Relaxed structures: Nb4Ru5Ir

Films of Nb4Ru5Ir were cut with (001) or (100) faces. Each has the bulk's composition, and bare surfaces. Indices refer to the conventional cell of the ordered crystal (P-1). The in-plane lattice was held at the bulk's, and all atoms relaxed.

Nb4Ru5Ir (P-1), relaxed in PBEsol:
{"group": "P-1", "cell": {"a": 4.717, "b": 5.409, "c": 6.525, "alpha": 75.25, "beta": 72.11, "gamma": 77.82}, "sites": [["Ir", "1c", 0, 0.5, 0], ["Nb", "2i", 0.1999, 0.8335, 0.6238], ["Nb", "2i", 0.3511, 0.6252, 0.1971], ["Ru", "1a", 0, 0, 0], ["Ru", "2i", 0.2429, 0.3294, 0.5952], ["Ru", "2i", 0.3934, 0.1071, 0.1974]]}

Nb4Ru5Ir (P-1), relaxed in r2SCAN+SOC:
{"group": "P-1", "cell": {"a": 4.739, "b": 5.445, "c": 6.574, "alpha": 75.18, "beta": 72.03, "gamma": 78.13}, "sites": [["Ir", "1c", 0, 0.5, 0], ["Nb", "2i", 0.1996, 0.8338, 0.6256], ["Nb", "2i", 0.3498, 0.6269, 0.1973], ["Ru", "1a", 0, 0, 0], ["Ru", "2i", 0.2453, 0.3305, 0.5944], ["Ru", "2i", 0.3928, 0.1066, 0.1989]]}

The (001) surface of Nb4Ru5Ir (P-1), 12.2 Å film, relaxed in r2SCAN:
20
Lattice="5.4444 0.0166 0 -0.9869 4.635 0 0 0 24.0005" pbc="T T F"
Ru 2.114 2.429 6.677
Nb 4.75 2.765 6.75
Nb 3.058 0.249 7.572
Ru 0.315 0.469 7.781
Ru 0.699 2.909 8.969
Ir 3.4 2.988 8.978
Ru 2.018 0.762 10.067
Nb 4.736 0.97 10.11
Nb 2.031 3.217 11.289
Ru -0.664 3.374 11.442
Ru 3.687 0.807 12.559
Nb 0.992 0.964 12.712
Nb 3.732 3.228 13.891
Ru 1.005 3.419 13.934
Ir 5.067 1.209 15.022
Ru 2.325 1.272 15.032
Ru 2.709 3.712 16.219
Nb -0.035 3.932 16.428
Nb 3.718 1.433 17.25
Ru 0.91 1.752 17.324

The (001) surface of Nb4Ru5Ir (P-1), 12.2 Å film, relaxed in PBEsol:
20
Lattice="5.409 -0.0003 0 -0.9948 4.6104 0 0 0 24.0005" pbc="T T F"
Ru 2.089 2.391 6.72
Nb 4.718 2.731 6.772
Nb 3.068 0.217 7.59
Ru 0.336 0.457 7.805
Ru 0.696 2.888 8.994
Ir 3.382 2.941 8.998
Ru 2.006 0.75 10.072
Nb 4.702 0.931 10.122
Nb 2.006 3.192 11.305
Ru -0.663 3.34 11.438
Ru 3.654 0.806 12.562
Nb 0.985 0.955 12.696
Nb 3.698 3.216 13.879
Ru 0.985 3.397 13.929
Ir 5.018 1.205 15.003
Ru 2.295 1.259 15.006
Ru 2.655 3.69 16.195
Nb -0.077 3.93 16.41
Nb 3.682 1.415 17.228
Ru 0.902 1.756 17.281

The (001) surface of Nb4Ru5Ir (P-1), 12.2 Å film, relaxed in r2SCAN+SOC:
20
Lattice="5.4448 0.0156 0 -0.9879 4.6345 0 0 0 24.0005" pbc="T T F"
Ru 2.11 2.428 6.676
Nb 4.752 2.762 6.748
Nb 3.059 0.248 7.572
Ru 0.315 0.469 7.78
Ru 0.698 2.908 8.967
Ir 3.4 2.987 8.976
Ru 2.019 0.761 10.068
Nb 4.737 0.967 10.11
Nb 2.03 3.216 11.289
Ru -0.665 3.372 11.44
Ru 3.687 0.807 12.56
Nb 0.993 0.964 12.712
Nb 3.731 3.228 13.891
Ru 1.004 3.419 13.933
Ir 5.068 1.209 15.025
Ru 2.325 1.272 15.034
Ru 2.708 3.711 16.22
Nb -0.036 3.931 16.429
Nb 3.715 1.434 17.252
Ru 0.913 1.752 17.325

The (100) surface of Nb4Ru5Ir (P-1), 8.9 Å film, relaxed in r2SCAN:
20
Lattice="6.5724 -0.0053 0 -1.3906 5.2638 0 0 0 20.9364" pbc="T T F"
Ru 5.914 0.036 6.658
Nb 5.306 2.762 6.851
Nb 2.426 3.821 7.279
Ru 3.336 1.218 7.421
Ir 0.852 1.935 8.18
Ru 0.069 4.556 8.21
Nb 5.631 0.07 9.055
Ru 4.817 2.701 9.308
Nb 2.743 1 9.921
Ru 2.172 3.771 9.877
Nb 0.244 2.307 11.015
Ru -0.576 4.8 11.059
Ru 4.743 0.6 11.628
Nb 3.928 3.231 11.882
Ru 1.527 4.014 12.726
Ir 2.136 1.371 12.756
Ru -0.348 2.088 13.515
Nb -0.83 4.749 13.658
Nb 4.253 0.539 14.085
Ru 3.645 3.265 14.279

The (100) surface of Nb4Ru5Ir (P-1), 8.9 Å film, relaxed in PBEsol:
20
Lattice="6.5246 -0.0003 0 -1.3765 5.2309 0 0 0 20.9364" pbc="T T F"
Ru 5.892 0.073 6.671
Nb 5.283 2.762 6.855
Nb 2.438 3.811 7.292
Ru 3.324 1.219 7.43
Ir 0.858 1.94 8.189
Ru 0.087 4.549 8.231
Nb 5.581 0.095 9.064
Ru 4.775 2.714 9.301
Nb 2.722 1.006 9.931
Ru 2.154 3.751 9.89
Nb 0.246 2.283 11.005
Ru -0.562 4.768 11.046
Ru 4.717 0.574 11.635
Nb 3.911 3.193 11.873
Ir 2.11 1.348 12.747
Ru 1.504 3.971 12.706
Ru -0.356 2.069 13.506
Nb -0.846 4.709 13.645
Nb 4.21 0.526 14.081
Ru 3.601 3.215 14.265

The (100) surface of Nb4Ru5Ir (P-1), 8.9 Å film, relaxed in r2SCAN+SOC:
20
Lattice="6.574 -0.0039 0 -1.3898 5.2644 0 0 0 20.9364" pbc="T T F"
Ru 5.915 0.047 6.658
Nb 5.307 2.77 6.85
Nb 2.426 3.826 7.279
Ru 3.335 1.224 7.42
Ir 0.85 1.939 8.179
Ru 0.071 4.561 8.211
Nb 5.631 0.072 9.055
Ru 4.819 2.704 9.307
Nb 2.744 1.004 9.922
Ru 2.172 3.773 9.879
Nb 0.245 2.304 11.015
Ru -0.573 4.799 11.058
Ru 4.744 0.599 11.629
Nb 3.932 3.231 11.881
Ru 1.528 4.011 12.725
Ir 2.138 1.369 12.757
Ru -0.347 2.083 13.516
Nb -0.828 4.746 13.657
Nb 4.256 0.533 14.087
Ru 3.647 3.257 14.279
